Relaxed structures: HfW2ZrSi4

In HfW2ZrSi4, a fraction x of the Hf atoms was replaced by Nb. Every composition used one cell of 16 atoms with 2 of these sites, and the atoms and the lattice relaxed.

HfNbW4Zr2Si8 (Pm), relaxed in PBEsol:
{"group": "Pm", "cell": {"a": 6.134, "b": 4.035, "c": 9.876, "beta": 92.08}, "sites": [["Hf", "1a", 0.8266, 0, 0.4296], ["Nb", "1a", 0.3229, 0, 0.3182], ["Si", "1a", 0.4774, 0, 0.5864], ["Si", "1a", 0.4781, 0, 0.0737], ["Si", "1a", 0.9329, 0, 0.1711], ["Si", "1a", 0.9334, 0, 0.6877], ["Si", "1b", 0.0379, 0.5, 0.8231], ["Si", "1b", 0.0417, 0.5, 0.3157], ["Si", "1b", 0.5439, 0.5, 0.4245], ["Si", "1b", 0.5496, 0.5, 0.9212], ["W", "1a", 0.3227, 0, 0.8235], ["W", "1a", 0.8173, 0, 0.9267], ["W", "1b", 0.6797, 0.5, 0.6825], ["W", "1b", 0.6807, 0.5, 0.1749], ["Zr", "1b", 0.1763, 0.5, 0.5744], ["Zr", "1b", 0.179, 0.5, 0.0667]]}

NbW2ZrSi4 (Pm), relaxed in PBEsol:
{"group": "Pm", "cell": {"a": 6.073, "b": 4.053, "c": 9.81, "beta": 91.8}, "sites": [["Nb", "1a", 0.3217, 0, 0.3204], ["Nb", "1a", 0.8244, 0, 0.4294], ["Si", "1a", 0.4772, 0, 0.0733], ["Si", "1a", 0.4804, 0, 0.584], ["Si", "1a", 0.9312, 0, 0.1755], ["Si", "1a", 0.9343, 0, 0.6836], ["Si", "1b", 0.0326, 0.5, 0.3195], ["Si", "1b", 0.0384, 0.5, 0.8228], ["Si", "1b", 0.5495, 0.5, 0.9206], ["Si", "1b", 0.5548, 0.5, 0.4238], ["W", "1a", 0.322, 0, 0.8224], ["W", "1a", 0.8185, 0, 0.9263], ["W", "1b", 0.6784, 0.5, 0.1739], ["W", "1b", 0.6802, 0.5, 0.6822], ["Zr", "1b", 0.1769, 0.5, 0.0689], ["Zr", "1b", 0.1795, 0.5, 0.5733]]}
